Computed properties of HfW2O6 (C2)

HfW2O6 was built from HfTi2O6 (C2; itself made from TiO2 by substitution) by replacing Ti by W.

Method
We optimised the atoms and lattice with plane-wave PBEsol in VASP, keeping the symmetry. We then ran SCAN (VASP) on the result.

Computing times, on virtual CPUs of a shared server
Method | k-points | One run
PBEsol (VASP) | 6×6×5 | 2.1 min on 4 CPUs
SCAN (VASP) | 6×6×5 | 7.1 min on 6 CPUs
One run is the wall time to compute the 9-atom cell from scratch, at fixed geometry with those k-points, plus any analysis of its bands, orbitals and charges, which differs between methods.

An atom moved by 1.3 Å as the cell relaxed, so its bonds may not be those that it was built with. The cell's proportions changed by 62% as it relaxed. The relaxed crystal lies within 0.1 Å of the higher symmetry C2/m. In a test of crystals so near a higher symmetry, about one in twenty had stopped over 1 meV per atom short of its minimum. Spin-orbit coupling is left out of the properties listed below, though the crystal holds W.

Structure
data_HfW2O6
_symmetry_space_group_name_H-M 'C2'
_symmetry_Int_Tables_number 5
_cell_length_a 10.645
_cell_length_b 3.955
_cell_length_c 6.055
_cell_angle_alpha 90
_cell_angle_beta 103.91
_cell_angle_gamma 90
loop_
_atom_site_label
_atom_site_fract_x
_atom_site_fract_y
_atom_site_fract_z
O1 0.2937 0.1671 0.7018
O2 0.3797 0.1667 0.2081
O3 0.0784 0.1673 0.1618
W1 0.2457 0.1671 0.3536
Hf1 0 0.6634 0

Properties
Property | Method and value
Band gap (eV) | PBEsol gives 0.27, SCAN gives 0.42
Formation energy (eV/atom) | PBEsol gives −2.171
Volume per atom (Å³) | PBEsol gives 13.75

The machine-learned potential PET-OMat-S has no result, as it relaxes the crystal to another structure.